Relaxed structures: GeSi8C3

One point defect at a time was put into GeSi8C3: C vacancy (site 1 of 3); Si vacancy (site 3 of 8); Si vacancy (site 8 of 8). The perfect cell has 36 atoms. Its lattice was held, and the atoms relaxed.

GeSi8C3 (P3m1), relaxed in PBEsol (VASP):
{"group": "P3m1", "cell": {"a": 3.389, "c": 17.791}, "sites": [["C", "1a", 0, 0, 0.478], ["C", "1a", 0, 0, 0.8082], ["C", "1b", "1/3", "2/3", 0.1945], ["Ge", "1a", 0, 0, 0.3656], ["Si", "1a", 0, 0, 0.0325], ["Si", "1a", 0, 0, 0.1638], ["Si", "1a", 0, 0, 0.7007], ["Si", "1b", "1/3", "2/3", 0.301], ["Si", "1b", "1/3", "2/3", 0.5075], ["Si", "1b", "1/3", "2/3", 0.639], ["Si", "1b", "1/3", "2/3", 0.8386], ["Si", "1b", "1/3", "2/3", 0.9706]]}

A neutral C vacancy (site 1 of 3) in GeSi8C3 (P3m1), 36-atom cell, relaxed in PBEsol (VASP):
{"group": "P31m", "cell": {"a": 5.869, "c": 17.791}, "sites": [["C", "1a", 0, 0, 0.5248], ["C", "2b", "1/3", "2/3", 0.2004], ["C", "2b", "1/3", "2/3", 0.5206], ["C", "3c", 0, 0.668, 0.8076], ["Ge", "1a", 0, 0, 0.6355], ["Ge", "2b", "1/3", "2/3", 0.6334], ["Si", "1a", 0, 0, 0.2177], ["Si", "1a", 0, 0, 0.8417], ["Si", "1a", 0, 0, 0.977], ["Si", "2b", "1/3", "2/3", 0.3086], ["Si", "2b", "1/3", "2/3", 0.8381], ["Si", "2b", "1/3", "2/3", 0.9689], ["Si", "3c", 0, 0.6287, 0.1679], ["Si", "3c", 0, 0.6558, 0.0351], ["Si", "3c", 0, 0.6656, 0.7007], ["Si", "3c", 0, 0.6694, 0.489], ["Si", "3c", 0, 0.7476, 0.3568]]}

A neutral Si vacancy (site 3 of 8) in GeSi8C3 (P3m1), 36-atom cell, relaxed in PBEsol (VASP):
{"group": "P31m", "cell": {"a": 5.869, "c": 17.791}, "sites": [["C", "1a", 0, 0, 0.1892], ["C", "1a", 0, 0, 0.5231], ["C", "2b", "1/3", "2/3", 0.1971], ["C", "2b", "1/3", "2/3", 0.5172], ["C", "3c", 0, 0.6663, 0.8047], ["Ge", "1a", 0, 0, 0.6339], ["Ge", "2b", "1/3", "2/3", 0.6302], ["Si", "1a", 0, 0, 0.8374], ["Si", "1a", 0, 0, 0.9709], ["Si", "2b", "1/3", "2/3", 0.3055], ["Si", "2b", "1/3", "2/3", 0.8364], ["Si", "2b", "1/3", "2/3", 0.9682], ["Si", "3c", 0, 0.6624, 0.0335], ["Si", "3c", 0, 0.6639, 0.6977], ["Si", "3c", 0, 0.6717, 0.4863], ["Si", "3c", 0, 0.6755, 0.1687], ["Si", "3c", 0, 0.7456, 0.3547]]}

A neutral Si vacancy (site 8 of 8) in GeSi8C3 (P3m1), 36-atom cell, relaxed in PBEsol (VASP):
{"group": "P31m", "cell": {"a": 5.869, "c": 17.791}, "sites": [["C", "1a", 0, 0, 0.1925], ["C", "1a", 0, 0, 0.5229], ["C", "2b", "1/3", "2/3", 0.1868], ["C", "2b", "1/3", "2/3", 0.5223], ["C", "3c", 0, 0.66, 0.8089], ["Ge", "1a", 0, 0, 0.6367], ["Ge", "2b", "1/3", "2/3", 0.6354], ["Si", "1a", 0, 0, 0.2987], ["Si", "1a", 0, 0, 0.8529], ["Si", "2b", "1/3", "2/3", 0.2943], ["Si", "2b", "1/3", "2/3", 0.8409], ["Si", "2b", "1/3", "2/3", 0.9745], ["Si", "3c", 0, 0.663, 0.3592], ["Si", "3c", 0, 0.6654, 0.7032], ["Si", "3c", 0, 0.6659, 0.492], ["Si", "3c", 0, 0.6722, 0.1548], ["Si", "3c", 0, 0.7464, 0.0221]]}
